Relaxed structures: CaCd2P2

In CaCd2P2, every P atom was replaced by As or Sb. Each began in the structure of CaCd2P2, and the atoms and the lattice relaxed within its symmetry.

CaCd2P2 (P-3m1), relaxed in PBE (Quantum ESPRESSO):
{"group": "P-3m1", "cell": {"a": 4.309, "c": 7.046}, "sites": [["Ca", "1a", 0, 0, 0], ["Cd", "2d", "1/3", "2/3", 0.639], ["P", "2d", "1/3", "2/3", 0.2382]]}

CaCd2Sb2 (P-3m1), relaxed in PBE (Quantum ESPRESSO):
{"group": "P-3m1", "cell": {"a": 4.714, "c": 7.613}, "sites": [["Ca", "1a", 0, 0, 0], ["Cd", "2d", "1/3", "2/3", 0.6305], ["Sb", "2d", "1/3", "2/3", 0.2346]]}

CaCd2As2 (P-3m1), held on the lattice of CaCd2P2, relaxed in PBEsol (VASP):
{"group": "P-3m1", "cell": {"a": 4.252, "c": 6.93}, "sites": [["As", "2d", "1/3", "2/3", 0.2289], ["Ca", "1a", 0, 0, 0], ["Cd", "2d", "1/3", "2/3", 0.6319]]}

CaCd2As2 (P-3m1), held on the lattice of CaCd2P2, relaxed in PBE (Quantum ESPRESSO):
{"group": "P-3m1", "cell": {"a": 4.309, "c": 7.046}, "sites": [["As", "2d", "1/3", "2/3", 0.2289], ["Ca", "1a", 0, 0, 0], ["Cd", "2d", "1/3", "2/3", 0.632]]}
